Computed properties of SrScC4 (C2/m)

SrScC4 was built from CaZrC4 (C2/m; itself made from GdC2 by substitution) by rearranging the Ca and Zr atoms into a pattern of space group P-1, then replacing Ca by Sr, then replacing Zr by Sc.

Method
Structure relaxed by PBEsol in our DFT code. Relaxed separately: the machine-learned potential PET-OMat-S.

Computing times, on virtual CPUs of a shared Intel Xeon (Granite Rapids) server
Method | k-points | One run
PBEsol (our DFT code) | 8×8×8 | 26 s on 1 CPU
r2SCAN (VASP) | 8×8×8 | not given
PET-OMat-S | n/a | under 1 s on 1 CPU
One run is the wall time to compute the 6-atom cell from scratch, at fixed geometry with those k-points, plus any analysis of its bands, orbitals and charges, which differs between methods.

The density of states is a broadened average over interpolated bands, and can be 20% or more from the value at the Fermi level itself. The formation energy's elemental references include diamond-cubic C.

Structure
The crystal is monoclinic (C2/m). Its primitive cell in fractional coordinates:
a, b, c = 3.601, 4.07, 6.616 Å; α, β, γ = 85.42°, 74.21°, 63.75°
C 0.429 0.3871 0.755
C 0.3642 0.9288 0.3427
C 0.6358 0.0712 0.6573
C 0.571 0.6129 0.245
Sr 0 0 0
Sc 0 0.5 0.5

Properties
Property | Method and value
Formation energy (eV/atom) | PBEsol gives −0.007, PET-OMat-S gives −0.076
Volume per atom (Å³) | PBEsol gives 13.93, PET-OMat-S gives 14.61
Bulk modulus (GPa) | PBEsol gives 88, PET-OMat-S gives 80
Density of states at E_F (states/eV per atom) | PBEsol gives 0.19
Shear modulus (GPa) | PBEsol gives 42, PET-OMat-S gives 34
Highest phonon at Γ (cm⁻¹) | PBEsol gives 1722, PET-OMat-S gives 1711

It has no band gap in PBEsol.

Stability
At 0 K, PBEsol finds no imaginary vibration at the zone centre.